Relaxed structures: HfZr2TiO8

One point defect at a time was put into HfZr2TiO8: Ti-on-Zr antisite (4-fold site); H interstitial. The perfect cell has 24 atoms. Its lattice was held, and the atoms relaxed.

HfZr2TiO8 (Pm), relaxed in PBE (Quantum ESPRESSO):
{"group": "Pm", "cell": {"a": 5.298, "b": 3.553, "c": 7.163, "beta": 90.18}, "sites": [["Hf", "1b", 0.4997, 0.5, 0.244], ["O", "1a", 0.3104, 0, 0.2598], ["O", "1a", 0.3167, 0, 0.762], ["O", "1a", 0.8191, 0, 0.2575], ["O", "1a", 0.8259, 0, 0.7347], ["O", "1b", 0.1492, 0.5, 0.506], ["O", "1b", 0.2033, 0.5, 0.0091], ["O", "1b", 0.6669, 0.5, 0.4959], ["O", "1b", 0.7062, 0.5, 0.998], ["Ti", "1a", 0.9893, 0, 0.492], ["Zr", "1a", 0.0087, 0, 0.9945], ["Zr", "1b", 0.5044, 0.5, 0.7464]]}

A neutral Ti-on-Zr antisite (4-fold site) in HfZr2TiO8 (Pm), 24-atom cell, relaxed in PBE (Quantum ESPRESSO):
24
Lattice="-5.2983 3.5534 -0.0082 5.2983 3.5534 0.0082 -0.011 3.5534 -7.1634" pbc="T T T"
Zr 0.032 3.579 -7.138
Zr 0.032 7.081 -7.138
O 1.047 8.884 -7.148
O -1.591 8.884 -7.037
O 1.796 6.986 -5.456
O -3.503 7.227 -5.464
Zr -2.6 5.33 -5.359
Ti 2.664 5.33 -5.381
O -0.83 3.721 -5.257
O -0.83 6.939 -5.257
O -4.563 5.33 -3.722
O 3.434 5.33 -3.706
Ti -0.058 3.581 -3.524
O -1.831 5.33 -3.519
O 0.766 5.33 -3.455
Ti -0.058 7.08 -3.524
O -1.004 3.532 -1.852
O -1.004 7.128 -1.852
O 1.62 3.538 -1.837
O -3.679 3.568 -1.846
Hf 2.607 5.33 -1.829
Hf -2.645 5.33 -1.689
O 1.057 1.777 -0.112
O -1.598 1.777 -0.039

A neutral H interstitial in HfZr2TiO8 (Pm), 24-atom cell, spin-polarized, relaxed in PBE (Quantum ESPRESSO):
25
Lattice="-5.2983 3.5534 -0.0082 5.2983 3.5534 0.0082 -0.011 3.5534 -7.1634" pbc="T T T"
O -1.584 5.397 -7.07
Zr -5.236 7.107 -7.111
O -1.584 8.817 -7.07
Zr -0.067 7.107 -6.934
O -3.583 7.107 -5.603
O 1.637 7.107 -5.48
O -0.914 3.553 -5.307
Zr -2.633 5.324 -5.239
Zr 2.666 5.336 -5.231
O -1.015 7.107 -5.068
O -4.489 5.297 -3.743
O 0.81 5.363 -3.735
O -1.744 5.062 -3.484
O 3.554 5.599 -3.476
Ti 0.098 7.107 -3.451
Ti -0.135 3.553 -3.43
O 1.714 3.553 -2.276
O -3.63 3.553 -1.877
O -0.955 7.107 -1.866
O -0.876 3.553 -1.712
Hf 2.655 5.3 -1.682
Hf -2.643 5.361 -1.69
H 2.58 3.553 -0.289
O 1.017 1.831 -0.185
O 1.017 5.276 -0.185
